Crystal record: Nb3WNi4Ge4 (Pm)

This crystal was derived from NbNiGe (Pnma) by replacing 25% of the Nb by W in an ordered pattern.

r2SCAN: meta-GGA DFT (our DFT code), gave the structure
HSE06: hybrid DFT (our DFT code), relaxed for itself
PBEsol: plane-wave DFT (our DFT code), relaxed for itself

Computing times, on virtual CPUs of a shared AMD EPYC server
Method | k-points | One run
r2SCAN (our DFT code) | 5×9×5 | 3 min on 1 CPU
r2SCAN (VASP) | 5×9×5 | not given
PBEsol (our DFT code) | 5×9×5 | 2.1 min on 1 CPU
r2SCAN-L (VASP) | 5×9×5 | not given
r2SCAN (our DFT code, second run) | 5×9×5 | 2 min on 1 CPU
HSE06 (our DFT code) | 5×9×5 | 3.4 min on 8 CPUs
One run is the wall time to compute the 12-atom cell from scratch, at fixed geometry with those k-points, plus any analysis of its bands, orbitals and charges, which differs between methods.

The properties listed below are for a state with no moment on Ni. HSE06 tends to make a metal's bands too wide and its moments too large, so a GGA is often nearer to measurement. The density of states is a broadened average over interpolated bands, and can be 20% or more from the value at the Fermi level itself.

data_Nb3WNi4Ge4
_symmetry_space_group_name_H-M 'Pm'
_symmetry_Int_Tables_number 6
_cell_length_a 6.287
_cell_length_b 3.697
_cell_length_c 7.196
_cell_angle_alpha 90
_cell_angle_beta 91
_cell_angle_gamma 90
loop_
_atom_site_label
_atom_site_fract_x
_atom_site_fract_y
_atom_site_fract_z
Ni1 0.6566 0 0.0708
Ni2 0.3419 0.5 0.9284
Ni3 0.835 0.5 0.5744
Ni4 0.1675 0 0.4282
Ge1 0.7909 0 0.3837
Ge2 0.2137 0.5 0.6209
Ge3 0.7093 0.5 0.8795
Ge4 0.2849 0 0.118
W1 0.5199 0 0.6617
Nb1 0.4836 0.5 0.336
Nb2 0.9828 0.5 0.172
Nb3 0.0139 0 0.8264

At 0 K, the machine-learned potential SevenNet-0 finds no imaginary vibration in a supercell of 48 atoms. Its r2SCAN energy of mixing from NbNiGe and WNiGe in the Pnma structure is −7 meV/atom.

Property | Method and value
Formation energy (eV/atom) | r2SCAN gives −0.406, HSE06 gives −0.457, PBEsol gives −0.462
Volume per atom (Å³) | r2SCAN gives 13.94, HSE06 gives 13.83, PBEsol gives 13.75
Density of states within 0.4 eV of E_F (states/eV per atom) | r2SCAN gives 0.54, HSE06 gives 0.37, PBEsol gives 0.57

It has no band gap in r2SCAN, and the states at the Fermi level are mainly Nb d and Ni d. It has none in HSE06 either.